Relaxed structures: ScLuAl2O6

In ScLuAl2O6, one O atom in 18 (site 1 of 3) was replaced by N, F or Cl. All runs used one cell of 30 atoms, in which the atoms and the lattice relaxed.

ScLuAl2O6 (P-3m1), relaxed in r2SCAN:
{"group": "P-3m1", "cell": {"a": 3.292, "c": 11.516}, "sites": [["Al", "2d", "1/3", "2/3", 0.2553], ["Lu", "1a", 0, 0, 0], ["O", "2c", 0, 0, 0.2554], ["O", "2d", "1/3", "2/3", 0.0949], ["O", "2d", "1/3", "2/3", 0.4151], ["Sc", "1b", 0, 0, 0.5]]}

ScLuAl2O6 (P-3m1), relaxed in r2SCAN+rVV10:
{"group": "P-3m1", "cell": {"a": 3.285, "c": 11.494}, "sites": [["Al", "2d", "1/3", "2/3", 0.2552], ["Lu", "1a", 0, 0, 0], ["O", "2c", 0, 0, 0.2553], ["O", "2d", "1/3", "2/3", 0.0949], ["O", "2d", "1/3", "2/3", 0.415], ["Sc", "1b", 0, 0, 0.5]]}

N substituting for O (site 1 of 3) in ScLuAl2O6 (P-3m1), 1 in 18, spin-polarized, relaxed in r2SCAN:
{"group": "P31m", "cell": {"a": 5.708, "c": 11.577}, "sites": [["Al", "1a", 0, 0, 0.7489], ["Al", "2b", "1/3", "2/3", 0.7448], ["Al", "3c", 0, 0.6667, 0.2539], ["Lu", "3c", 0, 0.3342, 0.0001], ["N", "1a", 0, 0, 0.5875], ["O", "1a", 0, 0, 0.9068], ["O", "2b", "1/3", "2/3", 0.5853], ["O", "2b", "1/3", "2/3", 0.906], ["O", "3c", 0, 0.3332, 0.2542], ["O", "3c", 0, 0.3366, 0.7486], ["O", "3c", 0, 0.6655, 0.4129], ["O", "3c", 0, 0.6668, 0.0946], ["Sc", "3c", 0, 0.3339, 0.4973]]}

N substituting for O (site 1 of 3) in ScLuAl2O6 (P-3m1), 1 in 18, spin-polarized, relaxed in PBE:
{"group": "P31m", "cell": {"a": 5.759, "c": 11.669}, "sites": [["Al", "1a", 0, 0, 0.748], ["Al", "2b", "1/3", "2/3", 0.7445], ["Al", "3c", 0, 0.3334, 0.2543], ["Lu", "3c", 0, 0.666, 0.0002], ["N", "1a", 0, 0, 0.5868], ["O", "1a", 0, 0, 0.9065], ["O", "2b", "1/3", "2/3", 0.5851], ["O", "2b", "1/3", "2/3", 0.9061], ["O", "3c", 0, 0.3332, 0.0944], ["O", "3c", 0, 0.3346, 0.4133], ["O", "3c", 0, 0.6631, 0.7482], ["O", "3c", 0, 0.6669, 0.2541], ["Sc", "3c", 0, 0.6673, 0.498]]}

N substituting for O (site 1 of 3) in ScLuAl2O6 (P-3m1), 1 in 18, spin-polarized, relaxed in r2SCAN+rVV10:
{"group": "P31m", "cell": {"a": 5.696, "c": 11.556}, "sites": [["Al", "1a", 0, 0, 0.251], ["Al", "2b", "1/3", "2/3", 0.2551], ["Al", "3c", 0, 0.3333, 0.7461], ["Lu", "3c", 0, 0.6658, 0.9999], ["N", "1a", 0, 0, 0.4125], ["O", "1a", 0, 0, 0.0931], ["O", "2b", "1/3", "2/3", 0.094], ["O", "2b", "1/3", "2/3", 0.4147], ["O", "3c", 0, 0.3332, 0.9055], ["O", "3c", 0, 0.3345, 0.5872], ["O", "3c", 0, 0.6634, 0.2513], ["O", "3c", 0, 0.6668, 0.7459], ["Sc", "3c", 0, 0.6661, 0.5027]]}

F substituting for O (site 1 of 3) in ScLuAl2O6 (P-3m1), 1 in 18, spin-polarized, relaxed in r2SCAN:
{"group": "P31m", "cell": {"a": 5.729, "c": 11.539}, "sites": [["Al", "1a", 0, 0, 0.754], ["Al", "2b", "1/3", "2/3", 0.7444], ["Al", "3c", 0, 0.3302, 0.2549], ["F", "1a", 0, 0, 0.5906], ["Lu", "3c", 0, 0.6649, 0.0012], ["O", "1a", 0, 0, 0.9107], ["O", "2b", "1/3", "2/3", 0.5866], ["O", "2b", "1/3", "2/3", 0.9053], ["O", "3c", 0, 0.3134, 0.4135], ["O", "3c", 0, 0.3309, 0.0952], ["O", "3c", 0, 0.6607, 0.2555], ["O", "3c", 0, 0.6741, 0.7465], ["Sc", "3c", 0, 0.6424, 0.4906]]}

F substituting for O (site 1 of 3) in ScLuAl2O6 (P-3m1), 1 in 18, spin-polarized, relaxed in PBE:
{"group": "P31m", "cell": {"a": 5.781, "c": 11.644}, "sites": [["Al", "1a", 0, 0, 0.2461], ["Al", "2b", "1/3", "2/3", 0.256], ["Al", "3c", 0, 0.3303, 0.7449], ["F", "1a", 0, 0, 0.4098], ["Lu", "3c", 0, 0.6648, 0.9991], ["O", "1a", 0, 0, 0.0891], ["O", "2b", "1/3", "2/3", 0.0944], ["O", "2b", "1/3", "2/3", 0.4147], ["O", "3c", 0, 0.3141, 0.5858], ["O", "3c", 0, 0.3309, 0.9046], ["O", "3c", 0, 0.6609, 0.7433], ["O", "3c", 0, 0.6736, 0.2539], ["Sc", "3c", 0, 0.6411, 0.51]]}

F substituting for O (site 1 of 3) in ScLuAl2O6 (P-3m1), 1 in 18, spin-polarized, relaxed in r2SCAN+rVV10:
{"group": "P31m", "cell": {"a": 5.716, "c": 11.514}, "sites": [["Al", "1a", 0, 0, 0.7539], ["Al", "2b", "1/3", "2/3", 0.7444], ["Al", "3c", 0, 0.3301, 0.255], ["F", "1a", 0, 0, 0.5904], ["Lu", "3c", 0, 0.6648, 0.0013], ["O", "1a", 0, 0, 0.9107], ["O", "2b", "1/3", "2/3", 0.5866], ["O", "2b", "1/3", "2/3", 0.9053], ["O", "3c", 0, 0.3132, 0.4135], ["O", "3c", 0, 0.3308, 0.0952], ["O", "3c", 0, 0.6607, 0.2554], ["O", "3c", 0, 0.6741, 0.7464], ["Sc", "3c", 0, 0.6426, 0.4907]]}

Cl substituting for O (site 1 of 3) in ScLuAl2O6 (P-3m1), 1 in 18, spin-polarized, relaxed in r2SCAN:
{"group": "P31m", "cell": {"a": 5.74, "c": 11.868}, "sites": [["Al", "1a", 0, 0, 0.2261], ["Al", "2b", "1/3", "2/3", 0.2534], ["Al", "3c", 0, 0.329, 0.7499], ["Cl", "1a", 0, 0, 0.4104], ["Lu", "3c", 0, 0.6605, 0.9971], ["O", "1a", 0, 0, 0.0792], ["O", "2b", "1/3", "2/3", 0.0899], ["O", "2b", "1/3", "2/3", 0.4144], ["O", "3c", 0, 0.3082, 0.5953], ["O", "3c", 0, 0.3295, 0.9042], ["O", "3c", 0, 0.6587, 0.7472], ["O", "3c", 0, 0.6687, 0.2409], ["Sc", "3c", 0, 0.6291, 0.5217]]}

Cl substituting for O (site 1 of 3) in ScLuAl2O6 (P-3m1), 1 in 18, spin-polarized, relaxed in PBE:
{"group": "P31m", "cell": {"a": 5.791, "c": 11.967}, "sites": [["Al", "1a", 0, 0, 0.2264], ["Al", "2b", "1/3", "2/3", 0.2538], ["Al", "3c", 0, 0.3292, 0.7495], ["Cl", "1a", 0, 0, 0.4111], ["Lu", "3c", 0, 0.6605, 0.9971], ["O", "1a", 0, 0, 0.0793], ["O", "2b", "1/3", "2/3", 0.0897], ["O", "2b", "1/3", "2/3", 0.4154], ["O", "3c", 0, 0.3088, 0.5946], ["O", "3c", 0, 0.3297, 0.9041], ["O", "3c", 0, 0.659, 0.7465], ["O", "3c", 0, 0.6685, 0.2416], ["Sc", "3c", 0, 0.6283, 0.5216]]}

Cl substituting for O (site 1 of 3) in ScLuAl2O6 (P-3m1), 1 in 18, spin-polarized, relaxed in r2SCAN+rVV10:
{"group": "P31m", "cell": {"a": 5.726, "c": 11.843}, "sites": [["Al", "1a", 0, 0, 0.774], ["Al", "2b", "1/3", "2/3", 0.7465], ["Al", "3c", 0, 0.3288, 0.2501], ["Cl", "1a", 0, 0, 0.5896], ["Lu", "3c", 0, 0.6605, 0.0028], ["O", "1a", 0, 0, 0.9209], ["O", "2b", "1/3", "2/3", 0.5855], ["O", "2b", "1/3", "2/3", 0.91], ["O", "3c", 0, 0.3074, 0.4048], ["O", "3c", 0, 0.3294, 0.0958], ["O", "3c", 0, 0.6585, 0.2529], ["O", "3c", 0, 0.6687, 0.7591], ["Sc", "3c", 0, 0.6291, 0.4782]]}
